Cubic CsPd2H from first principles

The starting structure is a calculated one from the Alexandria database (agm002835696).

r2SCAN: meta-GGA DFT (VASP), gave the structure
HSE06: hybrid DFT (Quantum ESPRESSO), at the r2SCAN geometry

Computing times, on virtual CPUs of a shared Intel Xeon server
Method | k-points | One run
r2SCAN (VASP) | 5×5×5 | not given
rSCAN (GPAW) | 5×5×5 | 4 min on 2 CPUs
mBEEF (VASP) | 5×5×5 | not given
PBEsol0 (VASP) | 3×3×3 | not given
HSE06 (Quantum ESPRESSO) | 3×3×3 | not given
One run is the wall time to compute the 8-atom cell from scratch, at fixed geometry with those k-points, plus any analysis of its bands, orbitals and charges, which differs between methods.

The HSE06 k-mesh misses a band edge, which was reached by a step of 0.11 eV along the r2SCAN bands. A mobility here is the drift mobility that phonons alone allow, with no impurities, defects or alloy disorder; a Hall mobility can be 0.6 to 2 times that. It is from the Boltzmann equation at the r2SCAN geometry, with bands fitted to a separate HSE06 run and spin–orbit coupling added. The phonons and couplings are PBEsol's, as the program for them takes no meta-GGA. The phonons are adjusted to match the speeds of sound and zone-centre vibrations of r2SCAN (VASP), and PBEsol's permittivity is lowered by a rule tuned to measured ones. In tests with r2SCAN the mobility was 0.7 to 1.2 times the highest measured one for the purest crystals (Si, Ge, GaAs and InP). Across 33 crystals this ratio was typically 1.3, as it was with PBEsol, and between 0.8 and 5 in four cases out of five. A change of under about 10% can be numerical. For holes, two kinds of valley lie so close in energy that HSE06's usual error could change the mobility greatly.

The crystal is cubic (Fd-3m). Its primitive cell in POSCAR format:
CsPd2H
1.0
0 4.226 4.226
4.226 0 4.226
4.226 4.226 0
H Pd Cs
2 4 2
Direct
0 0 0
0.25 0.25 0.25
0.125 0.125 0.125
0.625 0.125 0.125
0.125 0.125 0.625
0.125 0.625 0.125
0.75 0.75 0.75
0.5 0.5 0.5

At 0 K, r2SCAN finds no imaginary vibration at the zone centre.

Method | Band gap (eV) | Formation energy (eV/atom) | Volume per atom (Å³) | Electron mobility at 300 K (mean over directions), in cm²/(V s)
r2SCAN | 1.04 | −0.189 | 18.87 | 24.0
HSE06 | 1.74 | n/a | n/a | n/a

In r2SCAN the gap is indirect; the valence edge is mainly Pd d; the conduction edge is mainly Pd s, Pd p and Pd d. With a denser mesh of phonons and another sample of states, r2SCAN gives an electron mobility at 300 K (mean over directions) of 26.2 cm²/(V s). The hybrid PBEsol0 in the program VASP disagrees on the band gap, giving 2.35 eV. LDA in the program GPAW disagrees on the volume per atom, giving 17.34 Å³.